Relaxed structures: Al3AsSb2

In Al3AsSb2, every Al atom was replaced by Ga or In. Each began in the structure of Al3AsSb2, and the atoms and the lattice relaxed within its symmetry.

Al3AsSb2 (P63mc), relaxed in r2SCAN (our DFT code):
{"group": "P6_3mc", "cell": {"a": 4.238, "c": 20.982}, "sites": [["Al", "2b", "1/3", "2/3", 0.0072], ["Al", "2b", "1/3", "2/3", 0.3337], ["Al", "2b", "1/3", "2/3", 0.6602], ["As", "2b", "1/3", "2/3", 0.1253], ["Sb", "2b", "1/3", "2/3", 0.4609], ["Sb", "2b", "1/3", "2/3", 0.7878]]}

Al3AsSb2 (P63mc), relaxed in PBEsol (our DFT code):
{"group": "P6_3mc", "cell": {"a": 4.228, "c": 20.91}, "sites": [["Al", "2b", "1/3", "2/3", 0.0072], ["Al", "2b", "1/3", "2/3", 0.3336], ["Al", "2b", "1/3", "2/3", 0.66], ["As", "2b", "1/3", "2/3", 0.1256], ["Sb", "2b", "1/3", "2/3", 0.4609], ["Sb", "2b", "1/3", "2/3", 0.7877]]}

Al3AsSb2 (P63mc), relaxed in HISS (our DFT code):
{"group": "P6_3mc", "cell": {"a": 4.22, "c": 20.883}, "sites": [["Al", "2b", "1/3", "2/3", 0.0071], ["Al", "2b", "1/3", "2/3", 0.3336], ["Al", "2b", "1/3", "2/3", 0.6603], ["As", "2b", "1/3", "2/3", 0.1253], ["Sb", "2b", "1/3", "2/3", 0.4609], ["Sb", "2b", "1/3", "2/3", 0.7879]]}

Ga3AsSb2 (P63mc), relaxed in r2SCAN (our DFT code):
{"group": "P6_3mc", "cell": {"a": 4.218, "c": 20.878}, "sites": [["As", "2b", "1/3", "2/3", 0.1246], ["Ga", "2b", "1/3", "2/3", 0.0063], ["Ga", "2b", "1/3", "2/3", 0.3338], ["Ga", "2b", "1/3", "2/3", 0.6609], ["Sb", "2b", "1/3", "2/3", 0.4608], ["Sb", "2b", "1/3", "2/3", 0.7886]]}

Ga3AsSb2 (P63mc), relaxed in PBEsol (our DFT code):
{"group": "P6_3mc", "cell": {"a": 4.207, "c": 20.79}, "sites": [["As", "2b", "1/3", "2/3", 0.1251], ["Ga", "2b", "1/3", "2/3", 0.0066], ["Ga", "2b", "1/3", "2/3", 0.3338], ["Ga", "2b", "1/3", "2/3", 0.6604], ["Sb", "2b", "1/3", "2/3", 0.4608], ["Sb", "2b", "1/3", "2/3", 0.7884]]}

Ga3AsSb2 (P63mc), relaxed in HISS (our DFT code):
{"group": "P6_3mc", "cell": {"a": 4.189, "c": 20.745}, "sites": [["As", "2b", "1/3", "2/3", 0.1244], ["Ga", "2b", "1/3", "2/3", 0.0055], ["Ga", "2b", "1/3", "2/3", 0.3337], ["Ga", "2b", "1/3", "2/3", 0.6617], ["Sb", "2b", "1/3", "2/3", 0.4607], ["Sb", "2b", "1/3", "2/3", 0.7891]]}

Ga3AsSb2 (P63mc), relaxed in LDA (CP2K):
{"group": "P6_3mc", "cell": {"a": 4.173, "c": 20.631}, "sites": [["As", "2b", "1/3", "2/3", 0.125], ["Ga", "2b", "1/3", "2/3", 0.0063], ["Ga", "2b", "1/3", "2/3", 0.3338], ["Ga", "2b", "1/3", "2/3", 0.6607], ["Sb", "2b", "1/3", "2/3", 0.4608], ["Sb", "2b", "1/3", "2/3", 0.7885]]}

In3AsSb2 (P63mc), relaxed in r2SCAN (our DFT code):
{"group": "P6_3mc", "cell": {"a": 4.521, "c": 22.35}, "sites": [["As", "2b", "1/3", "2/3", 0.1254], ["In", "2b", "1/3", "2/3", 0.0064], ["In", "2b", "1/3", "2/3", 0.3338], ["In", "2b", "1/3", "2/3", 0.6607], ["Sb", "2b", "1/3", "2/3", 0.4606], ["Sb", "2b", "1/3", "2/3", 0.7882]]}

In3AsSb2 (P63mc), relaxed in PBEsol (our DFT code):
{"group": "P6_3mc", "cell": {"a": 4.499, "c": 22.213}, "sites": [["As", "2b", "1/3", "2/3", 0.1258], ["In", "2b", "1/3", "2/3", 0.0066], ["In", "2b", "1/3", "2/3", 0.3338], ["In", "2b", "1/3", "2/3", 0.6603], ["Sb", "2b", "1/3", "2/3", 0.4606], ["Sb", "2b", "1/3", "2/3", 0.7881]]}

In3AsSb2 (P63mc), relaxed in HISS (our DFT code):
{"group": "P6_3mc", "cell": {"a": 4.484, "c": 22.108}, "sites": [["As", "2b", "1/3", "2/3", 0.1251], ["In", "2b", "1/3", "2/3", 0.0055], ["In", "2b", "1/3", "2/3", 0.3336], ["In", "2b", "1/3", "2/3", 0.6615], ["Sb", "2b", "1/3", "2/3", 0.4606], ["Sb", "2b", "1/3", "2/3", 0.7888]]}

In3AsSb2 (P63mc), relaxed in LDA (CP2K):
{"group": "P6_3mc", "cell": {"a": 4.462, "c": 22.044}, "sites": [["As", "2b", "1/3", "2/3", 0.1257], ["In", "2b", "1/3", "2/3", 0.0064], ["In", "2b", "1/3", "2/3", 0.3338], ["In", "2b", "1/3", "2/3", 0.6606], ["Sb", "2b", "1/3", "2/3", 0.4605], ["Sb", "2b", "1/3", "2/3", 0.7882]]}

Ga3AsSb2 (P63mc), held on the lattice of Al3AsSb2, relaxed in r2SCAN (our DFT code):
{"group": "P6_3mc", "cell": {"a": 4.238, "c": 20.983}, "sites": [["As", "2b", "1/3", "2/3", 0.1245], ["Ga", "2b", "1/3", "2/3", 0.0062], ["Ga", "2b", "1/3", "2/3", 0.3338], ["Ga", "2b", "1/3", "2/3", 0.6609], ["Sb", "2b", "1/3", "2/3", 0.4609], ["Sb", "2b", "1/3", "2/3", 0.7887]]}

Ga3AsSb2 (P63mc), held on the lattice of Al3AsSb2, relaxed in PBEsol (our DFT code):
{"group": "P6_3mc", "cell": {"a": 4.228, "c": 20.91}, "sites": [["As", "2b", "1/3", "2/3", 0.125], ["Ga", "2b", "1/3", "2/3", 0.0065], ["Ga", "2b", "1/3", "2/3", 0.3338], ["Ga", "2b", "1/3", "2/3", 0.6605], ["Sb", "2b", "1/3", "2/3", 0.4608], ["Sb", "2b", "1/3", "2/3", 0.7885]]}

Ga3AsSb2 (P63mc), held on the lattice of Al3AsSb2, relaxed in HISS (our DFT code):
{"group": "P6_3mc", "cell": {"a": 4.22, "c": 20.883}, "sites": [["As", "2b", "1/3", "2/3", 0.1243], ["Ga", "2b", "1/3", "2/3", 0.0054], ["Ga", "2b", "1/3", "2/3", 0.3337], ["Ga", "2b", "1/3", "2/3", 0.6618], ["Sb", "2b", "1/3", "2/3", 0.4608], ["Sb", "2b", "1/3", "2/3", 0.7892]]}

Ga3AsSb2 (P63mc), held on the lattice of Al3AsSb2, relaxed in LDA (CP2K):
{"group": "P6_3mc", "cell": {"a": 4.192, "c": 20.741}, "sites": [["As", "2b", "1/3", "2/3", 0.1249], ["Ga", "2b", "1/3", "2/3", 0.0063], ["Ga", "2b", "1/3", "2/3", 0.3338], ["Ga", "2b", "1/3", "2/3", 0.6607], ["Sb", "2b", "1/3", "2/3", 0.4608], ["Sb", "2b", "1/3", "2/3", 0.7886]]}
